Computed properties of SnPb8Si3 (P3m1)

This crystal was derived from SnGe8Si3 (P3m1; itself made from Ge by substitution) by replacing Ge by Pb.

Structure relaxed by PBEsol in the program VASP. Also run on that structure: the hybrid HSE06 (VASP).

Computing times, on virtual CPUs of a shared AMD EPYC server
Method | k-points | One run
PBEsol (VASP) | 8×8×2 | not given
mBEEF (VASP) | 8×8×2 | not given
r2SCAN (GPAW) | 8×8×2 | 29 min on 8 CPUs
HSE06 (VASP) | 8×8×2 | not given
One run is the wall time to compute the 12-atom cell from scratch, at fixed geometry with those k-points, plus any analysis of its bands, orbitals and charges, which differs between methods. HSE06 (VASP) takes its exact exchange from every second k-point along each axis.

An atom moved by 1.0 Å as the cell relaxed, so its bonds may not be those that it was built with. The cell's proportions changed by 53% as it relaxed. A machine-learned potential finds that this structure, once disturbed, distorts and gains at least 73 meV per atom. HSE06 tends to make a metal's bands too wide and its moments too large, so a GGA is often nearer to measurement. The density of states is a broadened average over interpolated bands, and can be 20% or more from the value at the Fermi level itself.

Formation energy (eV/atom): PBEsol gives 0.405
Volume per atom (Å³): PBEsol gives 31.30
Density of states within 0.4 eV of E_F (states/eV per atom): PBEsol gives 0.52, HSE06 gives 0.41

It has no band gap in PBEsol. It has none in HSE06 either. The machine-learned potential PET-MAD-S 1.6 has no result, as it relaxes the crystal to another structure.

In PBEsol it is unstable against its elements.

The crystal is trigonal (P3m1). Its primitive cell in POSCAR format:
SnPb8Si3
1.0
3.8549 0 0
-1.9275 3.3385 0
0 0 29.1878
Si Pb Sn
3 8 1
Direct
0.6667 0.3333 0.1441
0.3333 0.6667 0.5411
0.6667 0.3333 0.6801
0.6667 0.3333 0.0508
0.3333 0.6667 0.2899
0.6667 0.3333 0.3789
0.6667 0.3333 0.4893
0.3333 0.6667 0.632
0.3333 0.6667 0.8611
0.6667 0.3333 0.7745
0.3333 0.6667 0.9719
0.3333 0.6667 0.1863